CaCdZn6S8 (P-42m)

This crystal was built from MgCdZn6S8 (P-42m; itself made from CdZn3Se4 by substitution) by replacing Mg by Ca.

How was it computed?
Structure relaxed by PBE in the program VASP. Also run on that structure: the hybrid HSE06@PBE (GPAW). Relaxed separately: the machine-learned potential SevenNet-0.

Computing times, on virtual CPUs of a shared server
Method | k-points | One run
PBE (VASP) | 5×5×3 | not given
r2SCAN (VASP) | 5×5×3 | not given
HSE06@PBE (GPAW) | 3×3×1 | 2.9 min on 4 CPUs
SevenNet-0 | n/a | under 1 s on 1 CPU
One run is the wall time to compute the 16-atom cell from scratch, at fixed geometry with those k-points, plus any analysis of its bands, orbitals and charges, which differs between methods.

The formation energy's elemental references include the S8 molecule.

What does the calculation predict?
Band gap (eV): PBE gives 1.87, HSE06@PBE gives 2.90
Formation energy (eV/atom): PBE gives −0.879, SevenNet-0 gives −0.889
Volume per atom (Å³): PBE gives 22.11, SevenNet-0 gives 22.20
Mean static permittivity: PBE gives 9.4
Bulk modulus (GPa): PBE gives 62, SevenNet-0 gives 63
Harmonic-mean electron mass (m_e): PBE gives 0.181

In PBE the gap is direct; the valence edge is mainly S p; the conduction edge is mainly Zn s and S s.

What is known of its stability?
At 0 K, PBE finds no imaginary vibration at the zone centre.

Where are the atoms?
The crystal is tetragonal (P-42m). Its primitive cell in POSCAR format:
CaCdZn6S8
1.0
5.6116 0 0
0 5.6116 0
0 0 11.2363
Ca S Zn Cd
1 8 6 1
Direct
0 0 0
0.7387 0.7387 0.3712
0.2613 0.2613 0.3712
0.2712 0.7288 0.1377
0.7288 0.2712 0.1377
0.7288 0.7288 0.8623
0.2712 0.2712 0.8623
0.2613 0.7387 0.6288
0.7387 0.2613 0.6288
0.5 0.5 0
0 0.5 0.2543
0.5 0 0.2543
0.5 0.5 0.5
0 0.5 0.7457
0.5 0 0.7457
0 0 0.5

Ca has 4 S at 2.65 Å; Zn has 4 S at 2.38 to 2.39 Å; Cd has 4 S at 2.53 Å.